Crystal record: BaSrGaNbO6 (F-43m)

BaSrGaNbO6 was derived from Ba2TlNbO6 (I4/m) by replacing Tl by Ga, then making a 1 + 1 superlattice of Ba and Sr (111) planes.

Structure relaxed by HSE06 in the program VASP. Also run on that structure: r2SCAN+rVV10 (VASP). Relaxed separately: r2SCAN (VASP) and the machine-learned potential SevenNet-0.

Computing times, on virtual CPUs of a shared AMD EPYC server
Method | k-points | One run
HSE06 (VASP) | 3×3×3 | 7.8 min on 8 CPUs
r2SCAN (VASP) | 6×6×6 | 3 min on 1 CPU
r2SCAN+rVV10 (VASP) | 6×6×6 | 3.7 min on 1 CPU
DD-RSH-CAM (VASP) | 4×4×4 | 11 min on 16 CPUs
HSE06+BSE (VASP) | 6×6×6 | 15 min on 16 CPUs
SevenNet-0 | n/a | under 1 s on 1 CPU
One run is the wall time to compute the 10-atom cell from scratch, at fixed geometry with those k-points, plus any analysis of its bands, orbitals and charges, which differs between methods. One run of DD-RSH-CAM (VASP) leaves out the run for its permittivity. Semilocal runs correct the energies, forces and stresses of HSE06 (VASP) for a coarse k-mesh, and a single run's time leaves them out. The time of a method with +BSE in its name includes its semilocal bands and screening, but not the run whose gap it borrows.

The HSE06 k-mesh is coarse, which can put its gap about 0.05 eV off.

Property | HSE06 | r2SCAN | SevenNet-0 | r2SCAN+rVV10
Band gap (eV) | 4.95 | 3.78 | n/a | 3.85
Formation energy (eV/atom) | −2.819 | −2.999 | −2.650 | n/a
Volume per atom (Å³) | 12.64 | 12.75 | 13.28 | n/a
Bulk modulus (GPa) | n/a | n/a | 148 | n/a
Harmonic-mean hole mass (m_e) | 1.22 | n/a | n/a | 1.26

In HSE06 the gap is direct; the valence edge is mainly O p; the conduction edge is mainly Nb d. Excitons were added by the Bethe-Salpeter equation (HSE06+BSE, in VASP), on PBEsol bands moved rigidly to the gap of HSE06. In tests, such excitons' binding energies lay up to 35% above those of published calculations. The ions are held still. In a polar crystal their screening weakens the real binding, at times severalfold if it is well under 1 eV. The equation's k-mesh and limited bands can put its refractive index 5% off, or 10% near the absorption edge. HSE06's gap is often 1 to 3 eV too narrow in a wide-gap crystal, and about 1 eV in a thin film, which puts the excitons too low by as much, and an index up to 15% too high. In HSE06+BSE, the lowest direct exciton's binding energy is 0.83 eV and the mean refractive index at 589 nm is 2.23. The binding energy counts from the smallest direct gap, and that exciton is dark or weak.

At 0 K, SevenNet-0 finds a vibration that is very soft or unstable.

Cubic, F-43m (No. 216), with a = 7.967 Å
O 24f (0, 0, 0.252)
Nb 4b (0, 0, 1/2)
Sr 4c (1/4, 1/4, 1/4)
Ba 4d (1/4, 1/4, 3/4)
Ga 4a (0, 0, 0)

Nb has 6 O at 1.98 Å; Ga has 6 O at 2.00 Å.